Computed properties of Co8CN (Fm-3m)

Co8CN was modelled from Fe4N (Pm-3m) by replacing 50% of the N by C in an ordered pattern, then replacing Fe by Co.

How was it computed?
PBE: plane-wave DFT, gave the structure
MACE-MPA-0: machine-learned potential, relaxed for itself

Computing times, on virtual CPUs of a shared Intel Xeon (Granite Rapids) server
Method | k-points | One run
PBE | 8×8×8 | 55 s on 2 CPUs
MACE-MPA-0 | n/a | under 1 s on 1 CPU
One run is the wall time to compute the 10-atom cell from scratch, at fixed geometry with those k-points, plus any analysis of its bands, orbitals and charges, which differs between methods.

The density of states is a broadened average over interpolated bands, and can be 20% or more from the value at the Fermi level itself. The formation energy's elemental references include diamond-cubic C. The spins were started parallel, and another order may lie lower.

Where are the atoms?
The crystal is cubic (Fm-3m). Its primitive cell in POSCAR format:
Co8CN
1.0
0 3.7267 3.7267
3.7267 0 3.7267
3.7267 3.7267 0
C N Co
1 1 8
Direct
0.25 0.25 0.25
0.75 0.75 0.75
0.5 0 0
0 0.5 0.5
0 0 0.5
0.5 0.5 0
0 0.5 0
0.5 0 0.5
0 0 0
0.5 0.5 0.5

What does the calculation predict?
Property | PBE | MACE-MPA-0
Formation energy (eV/atom) | 0.141 | 0.092
Spin moment per atom (μB) | 1.25 | n/a
Volume per atom (Å³) | 10.35 | 10.08
Bulk modulus (GPa) | n/a | 200
Density of states at E_F (states/eV per atom) | 1.37 | n/a

It has no band gap in PBE, and the states at the Fermi level are mainly Co d. r2SCAN in a DFT program has no result, as its electronic state failed the program's own checks.

What is known of its stability?
At 0 K, MACE-MPA-0 finds no imaginary vibration in a supercell of 80 atoms. In PBE it is unstable against its elements.